Relaxed structures: NiCuGaAl

In NiCuGaAl, every Cu atom was replaced by Zn, Pd or Ag. Each began in the structure of NiCuGaAl, and the atoms and the lattice relaxed within its symmetry.

NiCuGaAl (F-43m), relaxed in optB88-vdW (VASP):
{"group": "F-43m", "cell": {"a": 5.886}, "sites": [["Al", "4d", 0.25, 0.25, 0.75], ["Cu", "4b", 0, 0, 0.5], ["Ga", "4c", 0.25, 0.25, 0.25], ["Ni", "4a", 0, 0, 0]]}

NiCuGaAl (F-43m), relaxed in GAM (VASP):
{"group": "F-43m", "cell": {"a": 5.893}, "sites": [["Al", "4d", 0.25, 0.25, 0.75], ["Cu", "4b", 0, 0, 0.5], ["Ga", "4c", 0.25, 0.25, 0.25], ["Ni", "4a", 0, 0, 0]]}

NiCuGaAl (F-43m), relaxed in r2SCAN+rVV10 (our DFT code):
{"group": "F-43m", "cell": {"a": 5.803}, "sites": [["Al", "4d", 0.25, 0.25, 0.75], ["Cu", "4b", 0, 0, 0.5], ["Ga", "4c", 0.25, 0.25, 0.25], ["Ni", "4a", 0, 0, 0]]}

NiZnGaAl (F-43m), unstable to distortion according to a learned potential, relaxed in PBEsol (our DFT code):
{"group": "F-43m", "cell": {"a": 5.966}, "sites": [["Al", "4d", 0.25, 0.25, 0.75], ["Ga", "4c", 0.25, 0.25, 0.25], ["Ni", "4a", 0, 0, 0], ["Zn", "4b", 0, 0, 0.5]]}

NiZnGaAl (F-43m), unstable to distortion according to a learned potential, relaxed in optB88-vdW (VASP):
{"group": "F-43m", "cell": {"a": 6.071}, "sites": [["Al", "4d", 0.25, 0.25, 0.75], ["Ga", "4c", 0.25, 0.25, 0.25], ["Ni", "4a", 0, 0, 0], ["Zn", "4b", 0, 0, 0.5]]}

NiZnGaAl (F-43m), unstable to distortion according to a learned potential, relaxed in r2SCAN+rVV10 (our DFT code):
{"group": "F-43m", "cell": {"a": 5.945}, "sites": [["Al", "4d", 0.25, 0.25, 0.75], ["Ga", "4c", 0.25, 0.25, 0.25], ["Ni", "4a", 0, 0, 0], ["Zn", "4b", 0, 0, 0.5]]}

NiPdGaAl (F-43m), relaxed in PBEsol (our DFT code):
{"group": "F-43m", "cell": {"a": 5.932}, "sites": [["Al", "4d", 0.25, 0.25, 0.75], ["Ga", "4c", 0.25, 0.25, 0.25], ["Ni", "4a", 0, 0, 0], ["Pd", "4b", 0, 0, 0.5]]}

NiPdGaAl (F-43m), relaxed in optB88-vdW (VASP):
{"group": "F-43m", "cell": {"a": 6.004}, "sites": [["Al", "4d", 0.25, 0.25, 0.75], ["Ga", "4c", 0.25, 0.25, 0.25], ["Ni", "4a", 0, 0, 0], ["Pd", "4b", 0, 0, 0.5]]}

NiPdGaAl (F-43m), relaxed in r2SCAN+rVV10 (our DFT code):
{"group": "F-43m", "cell": {"a": 5.929}, "sites": [["Al", "4d", 0.25, 0.25, 0.75], ["Ga", "4c", 0.25, 0.25, 0.25], ["Ni", "4a", 0, 0, 0], ["Pd", "4b", 0, 0, 0.5]]}

NiAgGaAl (F-43m), relaxed in PBEsol (our DFT code):
{"group": "F-43m", "cell": {"a": 6.05}, "sites": [["Ag", "4b", 0, 0, 0.5], ["Al", "4d", 0.25, 0.25, 0.75], ["Ga", "4c", 0.25, 0.25, 0.25], ["Ni", "4a", 0, 0, 0]]}

NiAgGaAl (F-43m), relaxed in optB88-vdW (VASP):
{"group": "F-43m", "cell": {"a": 6.141}, "sites": [["Ag", "4b", 0, 0, 0.5], ["Al", "4d", 0.25, 0.25, 0.75], ["Ga", "4c", 0.25, 0.25, 0.25], ["Ni", "4a", 0, 0, 0]]}

NiAgGaAl (F-43m), relaxed in GAM (VASP):
{"group": "F-43m", "cell": {"a": 6.148}, "sites": [["Ag", "4b", 0, 0, 0.5], ["Al", "4d", 0.25, 0.25, 0.75], ["Ga", "4c", 0.25, 0.25, 0.25], ["Ni", "4a", 0, 0, 0]]}

NiAgGaAl (F-43m), relaxed in r2SCAN+rVV10 (our DFT code):
{"group": "F-43m", "cell": {"a": 6.045}, "sites": [["Ag", "4b", 0, 0, 0.5], ["Al", "4d", 0.25, 0.25, 0.75], ["Ga", "4c", 0.25, 0.25, 0.25], ["Ni", "4a", 0, 0, 0]]}

NiAgGaAl (F-43m), held on the lattice of NiCuGaAl, spin-polarized, relaxed in r2SCAN (our DFT code):
{"group": "F-43m", "cell": {"a": 5.819}, "sites": [["Ag", "4b", 0, 0, 0.5], ["Al", "4d", 0.25, 0.25, 0.75], ["Ga", "4c", 0.25, 0.25, 0.25], ["Ni", "4a", 0, 0, 0]]}

NiAgGaAl (F-43m), held on the lattice of NiCuGaAl, spin-polarized, relaxed in PBEsol (our DFT code):
{"group": "F-43m", "cell": {"a": 5.812}, "sites": [["Ag", "4b", 0, 0, 0.5], ["Al", "4d", 0.25, 0.25, 0.75], ["Ga", "4c", 0.25, 0.25, 0.25], ["Ni", "4a", 0, 0, 0]]}

NiAgGaAl (F-43m), held on the lattice of NiCuGaAl, spin-polarized, relaxed in optB88-vdW (VASP):
{"group": "F-43m", "cell": {"a": 5.886}, "sites": [["Ag", "4b", 0, 0, 0.5], ["Al", "4d", 0.25, 0.25, 0.75], ["Ga", "4c", 0.25, 0.25, 0.25], ["Ni", "4a", 0, 0, 0]]}

NiAgGaAl (F-43m), held on the lattice of NiCuGaAl, spin-polarized, relaxed in r2SCAN+rVV10 (our DFT code):
{"group": "F-43m", "cell": {"a": 5.803}, "sites": [["Ag", "4b", 0, 0, 0.5], ["Al", "4d", 0.25, 0.25, 0.75], ["Ga", "4c", 0.25, 0.25, 0.25], ["Ni", "4a", 0, 0, 0]]}
